Ga3SiSn4Bi4 (Cm)

Ga3SiSn4Bi4 was modelled from GaSnBi (I4mm) by replacing 25% of the Ga by Si in an ordered pattern.

The geometry is from PBEsol (our DFT code, 420 eV cutoff) under symmetry constraints. Values from the hybrid HSE06 (our DFT code) and r2SCAN (our DFT code) follow a separate relaxation.

Computing times, on virtual CPUs of a shared AMD EPYC server
Method | k-points | One run
PBEsol (our DFT code) | 7×6×6 | 4 min on 1 CPU
MS-B86bl (VASP) | 7×6×6 | not given
r2SCAN (our DFT code) | 7×6×6 | 1.8 min on 2 CPUs
HSE06 (our DFT code) | 7×6×6 | 2.2 min on 16 CPUs
One run is the wall time to compute the 12-atom cell from scratch, at fixed geometry with those k-points, plus any analysis of its bands, orbitals and charges, which differs between methods.

HSE06 tends to make a metal's bands too wide and its moments too large, so a GGA is often nearer to measurement. The density of states is a broadened average over interpolated bands, and can be 20% or more from the value at the Fermi level itself.

The crystal is monoclinic, Cm (No. 8), with a = 10.026 Å, b = 10.063 Å, c = 6.393 Å, β = 112.8°. Its sites are Si 2a (0.9944, 0, 0.994); Ga 4b (0.2497, 0.2538, 0.996), 2a (0.5038, 0, 0.015); Sn 4b (0.0675, 0.2373, 0.272), 2a (0.8245, 0, 0.278), 2a (0.3091, 0, 0.276); Bi 2a (0.1679, 0, 0.695), 4b (0.4238, 0.2473, 0.685), 2a (0.6803, 0, 0.685).

Property | Method and value
Formation energy (eV/atom) | PBEsol gives 0.100, HSE06 gives 0.214, r2SCAN gives 0.270
Volume per atom (Å³) | PBEsol gives 24.77, HSE06 gives 25.63, r2SCAN gives 26.88
Density of states within 0.4 eV of E_F (states/eV per atom) | PBEsol gives 0.51, HSE06 gives 0.44, r2SCAN gives 0.44

It has no band gap in PBEsol, and the states at the Fermi level are mainly Bi p and Sn p. It has none in HSE06 either. Local-orbital LDA in the program CP2K has no result, as its relaxation didn't settle in 14 steps. The machine-learned potential SevenNet-l3i5 has no result, as it relaxes the crystal to another structure.

At 0 K, PBEsol finds almost no stiffness against one strain. In PBEsol it is unstable against its elements.